Tetragonal CdRhCo2C from first principles

CdRhCo2C was built from MgRhCo2C (P4/mmm) by replacing Mg by Cd.

How was it computed?
PBEsol: plane-wave DFT (VASP), gave the structure
SevenNet-0: machine-learned potential, relaxed for itself

Computing times, on virtual CPUs of a shared Intel Xeon server
Method | k-points | One run
PBEsol (VASP) | 10×10×10 | not given
mBEEF (VASP) | 10×10×10 | not given
rSCAN (VASP) | 10×10×10 | not given
SevenNet-0 | n/a | under 1 s on 1 CPU
PBEsol+DMFT (w2dynamics) | 16×16×14 | 13 min on 8 CPUs
One run is the wall time to compute the 5-atom cell from scratch, at fixed geometry with those k-points, plus any analysis of its bands, orbitals and charges, which differs between methods. DMFT's k-points and times are for primitive cells, which can have fewer atoms, and one run covers its bands and all the iterations of its loop.

The formation energy's elemental references include diamond-cubic C. The anisotropy is the energy with the spins across an axis, as a mean over such directions, less that with them along it. Here that axis is the crystal's main axis of symmetry. It is the spin-orbit part alone, with no dipolar or shape energy, for a perfectly ordered crystal at 0 K, from the magnetic force theorem on a finer k-mesh than the one listed (in the first method, 17×17×16). In tests on 17 metals, PBEsol gave the measured sign for 16, but came within a factor of two for only 10. Bulk CdRhCo2C was computed with parallel spins. At its relaxed geometry under PBEsol, the lower of two antiparallel starts ends within 15 meV per magnetic atom, so the true order is left open.

Where are the atoms?
data_CdRhCo2C
_symmetry_space_group_name_H-M 'P4/mmm'
_symmetry_Int_Tables_number 123
_cell_length_a 3.818
_cell_length_b 3.818
_cell_length_c 4.015
_cell_angle_alpha 90
_cell_angle_beta 90
_cell_angle_gamma 90
loop_
_atom_site_label
_atom_site_fract_x
_atom_site_fract_y
_atom_site_fract_z
C1 0.5 0.5 0.5
Cd1 0 0 0
Co1 0 0.5 0.5
Rh1 0.5 0.5 0

What is known of its stability?
At 0 K, SevenNet-0 finds a vibration that is very soft or unstable. In PBEsol it is unstable against its elements.

What does the calculation predict?
Method | Formation energy (eV/atom) | Spin moment per atom (μB) | Volume per atom (Å³) | Magnetocrystalline anisotropy (positive for an easy axis), in meV/atom
PBEsol | 0.037 | 0.21 | 11.71 | −0.035
SevenNet-0 | 0.005 | n/a | 12.08 | n/a

It has no band gap in PBEsol, and the states at the Fermi level are mainly Co d. rSCAN in the program VASP disagrees on the spin moment per atom, giving 0.55 μB. mBEEF in the program VASP disagrees on the spin moment per atom, giving 0.47 μB. The hybrid HSE06 in the program VASP has no result, as it failed a test of convergence. Dynamical mean-field theory (PBEsol+DMFT in w2dynamics; U = 7.3 eV and J = 0.88 eV on Co d; U = 4.5 eV and J = 0.67 eV on Rh d) describes the paramagnet at 600 K. Such results depend on U and J. The paramagnet is a Fermi liquid. It has a mass enhancement of 2.4 and no large unscreened d moment.